Relaxed structures: TaMoC2

Films of TaMoC2 with (11-20) faces were cut to different thicknesses. Each has the bulk's composition, and bare surfaces. The in-plane lattice was held at the bulk's, and all atoms relaxed.

The (11-20) surface of TaMoC2 (P-6m2), 4.4 Å film, relaxed in PBEsol (VASP):
12
Lattice="5.679 0 0 0 5.116 0 0 0 15.9538" pbc="T T F"
Mo 0 2.642 6.617
Ta 2.84 2.701 6.584
C 1.355 4.147 6.68
C 4.324 4.147 6.68
Mo 0 0.042 7.977
C 1.39 1.707 7.977
C 4.289 1.707 7.977
Ta 2.84 5.084 7.977
Mo 0 2.642 9.337
C 1.355 4.147 9.274
C 4.324 4.147 9.274
Ta 2.84 2.701 9.369

The (11-20) surface of TaMoC2 (P-6m2), 5.9 Å film, relaxed in PBEsol (VASP):
16
Lattice="5.679 0 0 0 5.116 0 0 0 17.4307" pbc="T T F"
Mo 0 2.698 6.64
Ta 2.84 2.684 6.555
C 1.384 4.125 6.728
C 4.295 4.125 6.728
C 1.381 1.707 7.94
C 4.298 1.707 7.94
Mo 0 0.006 8.006
Ta 2.84 0.003 7.967
Mo 0 2.564 9.425
Ta 2.84 2.561 9.463
C 1.381 4.265 9.49
C 4.298 4.265 9.49
C 1.384 1.567 10.702
C 4.295 1.567 10.702
Mo 0 0.14 10.79
Ta 2.84 0.126 10.876

The (11-20) surface of TaMoC2 (P-6m2), 7.4 Å film, relaxed in PBEsol (VASP):
20
Lattice="5.679 0 0 0 5.116 0 0 0 18.9075" pbc="T T F"
Mo 0 2.67 6.617
Ta 2.84 2.697 6.569
C 1.363 4.124 6.727
C 4.316 4.124 6.727
C 1.377 1.712 7.948
C 4.302 1.712 7.948
Mo 0 0.016 8.013
Ta 2.84 5.099 7.955
Mo 0 2.557 9.454
Ta 2.84 2.565 9.454
C 1.376 4.276 9.454
C 4.303 4.276 9.454
Mo 0 0.016 10.895
C 1.377 1.712 10.959
C 4.302 1.712 10.959
Ta 2.84 5.099 10.952
C 1.363 4.124 12.181
C 4.316 4.124 12.181
Mo 0 2.67 12.291
Ta 2.84 2.697 12.338

The (11-20) surface of TaMoC2 (P-6m2), 8.9 Å film, relaxed in PBEsol (VASP):
24
Lattice="5.679 0 0 0 5.116 0 0 0 20.3844" pbc="T T F"
Mo 0 2.691 6.606
Ta 2.84 2.696 6.567
C 1.372 4.125 6.746
C 4.307 4.125 6.746
C 1.369 1.712 7.926
C 4.31 1.712 7.926
Mo 0 0.003 8.008
Ta 2.84 5.112 7.958
Ta 2.84 2.543 9.459
Mo 0 2.56 9.457
C 1.367 4.266 9.459
C 4.312 4.266 9.459
Mo 0 0.002 10.927
C 1.367 1.708 10.925
C 4.312 1.708 10.925
Ta 2.84 5.101 10.925
Mo 0 2.561 12.376
Ta 2.84 2.554 12.427
C 1.369 4.27 12.458
C 4.31 4.27 12.458
C 1.372 1.567 13.639
C 4.307 1.567 13.639
Mo 0 0.133 13.778
Ta 2.84 0.138 13.817
